Computed properties of ScKTe2 (R3m)

ScKTe2 was derived from ScAgTe2 (R3m) by replacing Ag by K.

We optimised the atoms and lattice with plane-wave HSE06 in VASP, keeping the symmetry. We then ran G0W0@r2SCAN (VASP) on the result. For comparison we relaxed it with r2SCAN (VASP) and the machine-learned potential SevenNet-0.

Computing times, on virtual CPUs of a shared AMD EPYC server
Method | k-points | One run
HSE06 (VASP) | 5×5×5 | 10 min on 16 CPUs
r2SCAN (VASP) | 8×8×8 | 3 min on 1 CPU
revTPSS (VASP) | 8×8×8 | 11 min on 1 CPU
mBEEF (VASP) | 8×8×8 | 4.6 min on 1 CPU
B1WC (VASP) | 5×5×5 | 4.9 min on 16 CPUs
G0W0@r2SCAN (VASP) | 4×4×4 | 14 min on 16 CPUs
evGW0@r2SCAN (VASP) | 4×4×4 | 22 min on 16 CPUs
SevenNet-0 | n/a | under 1 s on 1 CPU
One run is the wall time to compute the 4-atom cell from scratch, at fixed geometry with those k-points, plus any analysis of its bands, orbitals and charges, which differs between methods. Semilocal runs correct the energies, forces and stresses of HSE06 (VASP) for a coarse k-mesh, and a single run's time leaves them out.

A machine-learned potential finds that this structure, once disturbed, distorts and gains at least 87 meV per atom. The G0W0@r2SCAN gap is rough, as its basis and k-mesh aren't fully converged. Spin-orbit coupling is left out of the properties listed below, though the crystal holds Te.

The crystal is trigonal (R3m). Its primitive cell in extended XYZ format, in Å:
4
Lattice="-4.307 0 0 2.1535 -3.73 0 2.1535 1.2433 8.9182" pbc="T T T"
Sc 0 -2.487 5.045
K 0 0 0.153
Te 2.154 -1.243 6.723
Te 0 0 3.506

Band gap (eV): HSE06 gives 1.78, G0W0@r2SCAN gives 2.39, r2SCAN gives 1.30
Formation energy (eV/atom): HSE06 gives −1.357, r2SCAN gives −1.377, SevenNet-0 gives −1.214
Volume per atom (Å³): HSE06 gives 35.82, r2SCAN gives 36.03, SevenNet-0 gives 36.69
Bulk modulus (GPa): SevenNet-0 gives 23
Harmonic-mean electron mass (m_e): r2SCAN gives 0.863
Harmonic-mean hole mass (m_e): r2SCAN gives 0.36

In HSE06 the gap is indirect. The self-consistent evGW0@r2SCAN in the program VASP gives a band gap of 2.58 eV.

At 0 K, PBEsol in the program VASP finds no imaginary vibration at the zone centre.